Relaxed structures: Ca2SnTe3

Films of Ca2SnTe3 were cut with (010) or (100) faces. Each has the bulk's composition, and bare surfaces. Indices refer to the conventional cell of the ordered crystal (Immm). On the cubic axes of the simpler crystal in which Ca and Sn aren't told apart, (010) is of the type {100} and (100) is of the type {110}. The in-plane lattice was held at the bulk's, and all atoms relaxed.

The (010) surface of Ca2SnTe3 (Immm), 9.5 Å film, relaxed in HSE06:
18
Lattice="13.6001 0 0 0 4.5172 0 0 0 19.3017" pbc="T T F"
Te 0 0 6.363
Te 4.507 0 6.467
Te 9.093 0 6.467
Ca 2.244 2.259 6.574
Sn 6.8 2.259 6.603
Ca 11.357 2.259 6.574
Sn 0 0 9.651
Ca 4.505 0 9.651
Ca 9.095 0 9.651
Te 2.249 2.259 9.651
Te 6.8 2.259 9.651
Te 11.351 2.259 9.651
Ca 2.244 2.259 12.728
Sn 6.8 2.259 12.699
Ca 11.357 2.259 12.728
Te 4.507 0 12.835
Te 9.093 0 12.835
Te 0 0 12.939

The (010) surface of Ca2SnTe3 (Immm), 9.5 Å film, relaxed in PBEsol:
18
Lattice="13.4398 0 0 0 4.4558 0 0 0 19.3017" pbc="T T F"
Te 0 0 6.405
Te 4.45 0 6.497
Te 8.99 0 6.497
Ca 2.216 2.228 6.605
Sn 6.72 2.228 6.635
Ca 11.224 2.228 6.605
Sn 0 0 9.651
Ca 4.461 0 9.651
Ca 8.979 0 9.651
Te 2.23 2.228 9.651
Te 6.72 2.228 9.651
Te 11.21 2.228 9.651
Ca 2.216 2.228 12.696
Sn 6.72 2.228 12.667
Ca 11.224 2.228 12.696
Te 4.45 0 12.805
Te 8.99 0 12.805
Te 0 0 12.897

The (010) surface of Ca2SnTe3 (Immm), 9.5 Å film, relaxed in r2SCAN:
18
Lattice="13.6156 0 0 0 4.5194 0 0 0 19.3017" pbc="T T F"
Te 0 0 6.356
Te 4.505 0 6.464
Te 9.11 0 6.464
Ca 2.244 2.26 6.57
Sn 6.808 2.26 6.602
Ca 11.372 2.26 6.57
Sn 0 0 9.651
Ca 4.512 0 9.651
Ca 9.104 0 9.651
Te 2.258 2.26 9.651
Te 6.808 2.26 9.651
Te 11.358 2.26 9.651
Ca 2.244 2.26 12.731
Sn 6.808 2.26 12.7
Ca 11.372 2.26 12.731
Te 4.505 0 12.837
Te 9.11 0 12.837
Te 0 0 12.945

The (100) surface of Ca2SnTe3 (Immm), 8.9 Å film, relaxed in HSE06:
24
Lattice="13.6001 0 0 0 6.3769 0 0 0 19.6839" pbc="T T F"
Te 2.265 0 6.284
Te 11.335 0 6.284
Te 6.8 0 6.471
Ca 2.328 3.188 6.664
Ca 11.272 3.188 6.664
Sn 6.8 3.188 6.79
Sn 0 0 8.214
Ca 4.552 0 8.536
Ca 9.048 0 8.536
Te 0 3.188 8.629
Te 4.559 3.188 8.734
Te 9.041 3.188 8.734
Te 2.241 0 10.95
Te 11.359 0 10.95
Te 6.8 0 11.055
Ca 2.248 3.188 11.148
Ca 11.352 3.188 11.148
Sn 6.8 3.188 11.47
Sn 0 0 12.894
Ca 4.472 0 13.02
Ca 9.128 0 13.02
Te 0 3.188 13.213
Te 4.535 3.188 13.4
Te 9.065 3.188 13.4

The (100) surface of Ca2SnTe3 (Immm), 8.9 Å film, relaxed in PBEsol:
24
Lattice="13.4398 0 0 0 6.3015 0 0 0 19.6839" pbc="T T F"
Te 2.264 0 6.346
Te 11.176 0 6.346
Te 6.72 0 6.491
Ca 2.313 3.151 6.715
Ca 11.127 3.151 6.715
Sn 6.72 3.151 6.822
Sn 0 0 8.279
Ca 4.509 0 8.561
Ca 8.93 0 8.561
Te 0 3.151 8.67
Te 4.512 3.151 8.789
Te 8.928 3.151 8.789
Te 2.208 0 10.895
Te 11.232 0 10.895
Te 6.72 0 11.014
Ca 2.21 3.151 11.123
Ca 11.229 3.151 11.123
Sn 6.72 3.151 11.405
Sn 0 0 12.862
Ca 4.407 0 12.969
Ca 9.033 0 12.969
Te 0 3.151 13.193
Te 4.456 3.151 13.338
Te 8.983 3.151 13.338

The (100) surface of Ca2SnTe3 (Immm), 8.9 Å film, relaxed in r2SCAN:
24
Lattice="13.6156 0 0 0 6.385 0 0 0 19.6839" pbc="T T F"
Te 2.282 0 6.278
Te 11.333 0 6.278
Te 6.808 0 6.482
Ca 2.334 3.192 6.652
Ca 11.281 3.192 6.652
Sn 6.808 3.192 6.794
Sn 0 0 8.194
Ca 4.558 0 8.546
Ca 9.057 0 8.546
Te 0 3.192 8.618
Te 4.555 3.192 8.733
Te 9.061 3.192 8.733
Te 2.253 0 10.951
Te 11.363 0 10.951
Te 6.808 0 11.066
Ca 2.25 3.192 11.138
Ca 11.366 3.192 11.138
Sn 6.808 3.192 11.49
Sn 0 0 12.89
Ca 4.473 0 13.032
Ca 9.142 0 13.032
Te 0 3.192 13.202
Te 4.526 3.192 13.406
Te 9.09 3.192 13.406
